Relaxed structures: HgSe

In HgSe, one Se atom in 27 was replaced by P or S. All runs used one cell of 54 atoms, in which the atoms and the lattice relaxed.

HgSe (F-43m), relaxed in r2SCANh (VASP):
{"group": "F-43m", "cell": {"a": 6.171}, "sites": [["Hg", "4a", 0, 0, 0], ["Se", "4d", 0.25, 0.25, 0.75]]}

P substituting for Se in HgSe (F-43m), 1 in 27, relaxed in r2SCAN (our DFT code):
{"group": "F-43m", "cell": {"a": 18.511}, "sites": [["Hg", "4a", 0, 0, 0], ["Hg", "16e", 0.1675, 0.1675, 0.3325], ["Hg", "16e", 0.1734, 0.1734, 0.6734], ["Hg", "24f", 0, 0, 0.3336], ["Hg", "48h", 0.0017, 0.1663, 0.8337], ["P", "4d", 0.25, 0.25, 0.75], ["Se", "16e", 0.0835, 0.0835, 0.0835], ["Se", "16e", 0.0836, 0.0836, 0.4164], ["Se", "24g", 0.0825, 0.25, 0.25], ["Se", "48h", 0.0839, 0.0839, 0.7484]]}

P substituting for Se in HgSe (F-43m), 1 in 27, relaxed in PBEsol (our DFT code):
{"group": "F-43m", "cell": {"a": 18.36}, "sites": [["Hg", "4a", 0, 0, 0], ["Hg", "16e", 0.1673, 0.1673, 0.3327], ["Hg", "16e", 0.173, 0.173, 0.673], ["Hg", "24f", 0, 0, 0.3334], ["Hg", "48h", 0.0015, 0.1663, 0.8337], ["P", "4d", 0.25, 0.25, 0.75], ["Se", "16e", 0.0835, 0.0835, 0.0835], ["Se", "16e", 0.0836, 0.0836, 0.4164], ["Se", "24g", 0.0826, 0.25, 0.25], ["Se", "48h", 0.084, 0.084, 0.7484]]}

P substituting for Se in HgSe (F-43m), 1 in 27, relaxed in LDA (CP2K):
{"group": "F-43m", "cell": {"a": 18.211}, "sites": [["Hg", "4a", 0, 0, 0], ["Hg", "16e", 0.1672, 0.1672, 0.3328], ["Hg", "16e", 0.1728, 0.1728, 0.6728], ["Hg", "24f", 0, 0, 0.3333], ["Hg", "48h", 0.0015, 0.1663, 0.8337], ["P", "4d", 0.25, 0.25, 0.75], ["Se", "16e", 0.0835, 0.0835, 0.0835], ["Se", "16e", 0.0835, 0.0835, 0.4165], ["Se", "24g", 0.0826, 0.25, 0.25], ["Se", "48h", 0.0841, 0.0841, 0.7484]]}

S substituting for Se in HgSe (F-43m), 1 in 27, relaxed in r2SCAN (our DFT code):
{"group": "F-43m", "cell": {"a": 18.526}, "sites": [["Hg", "4a", 0, 0, 0], ["Hg", "16e", 0.1669, 0.1669, 0.3331], ["Hg", "16e", 0.1694, 0.1694, 0.6694], ["Hg", "24f", 0, 0, 0.3333], ["Hg", "48h", 0.0003, 0.1666, 0.8334], ["S", "4d", 0.25, 0.25, 0.75], ["Se", "16e", 0.0834, 0.0834, 0.0834], ["Se", "16e", 0.0835, 0.0835, 0.4165], ["Se", "24g", 0.0832, 0.25, 0.25], ["Se", "48h", 0.084, 0.084, 0.7496]]}

S substituting for Se in HgSe (F-43m), 1 in 27, relaxed in PBEsol (our DFT code):
{"group": "F-43m", "cell": {"a": 18.376}, "sites": [["Hg", "4a", 0, 0, 0], ["Hg", "16e", 0.1669, 0.1669, 0.3331], ["Hg", "16e", 0.1694, 0.1694, 0.6694], ["Hg", "24f", 0, 0, 0.3333], ["Hg", "48h", 0.0003, 0.1666, 0.8334], ["S", "4d", 0.25, 0.25, 0.75], ["Se", "16e", 0.0834, 0.0834, 0.0834], ["Se", "16e", 0.0834, 0.0834, 0.4166], ["Se", "24g", 0.0832, 0.25, 0.25], ["Se", "48h", 0.084, 0.084, 0.7496]]}

S substituting for Se in HgSe (F-43m), 1 in 27, relaxed in r2SCANh (VASP):
{"group": "F-43m", "cell": {"a": 18.485}, "sites": [["Hg", "4a", 0, 0, 0], ["Hg", "16e", 0.1668, 0.1668, 0.3332], ["Hg", "16e", 0.1693, 0.1693, 0.6693], ["Hg", "24f", 0, 0, 0.3332], ["Hg", "48h", 0.0003, 0.1666, 0.8334], ["S", "4d", 0.25, 0.25, 0.75], ["Se", "16e", 0.0834, 0.0834, 0.0834], ["Se", "16e", 0.0834, 0.0834, 0.4166], ["Se", "24g", 0.0832, 0.25, 0.25], ["Se", "48h", 0.084, 0.084, 0.7496]]}

S substituting for Se in HgSe (F-43m), 1 in 27, relaxed in LDA (CP2K):
{"group": "F-43m", "cell": {"a": 18.227}, "sites": [["Hg", "4a", 0, 0, 0], ["Hg", "16e", 0.1669, 0.1669, 0.3331], ["Hg", "16e", 0.1694, 0.1694, 0.6694], ["Hg", "24f", 0, 0, 0.3333], ["Hg", "48h", 0.0003, 0.1666, 0.8334], ["S", "4d", 0.25, 0.25, 0.75], ["Se", "16e", 0.0834, 0.0834, 0.0834], ["Se", "16e", 0.0834, 0.0834, 0.4166], ["Se", "24g", 0.0832, 0.25, 0.25], ["Se", "48h", 0.084, 0.084, 0.7495]]}
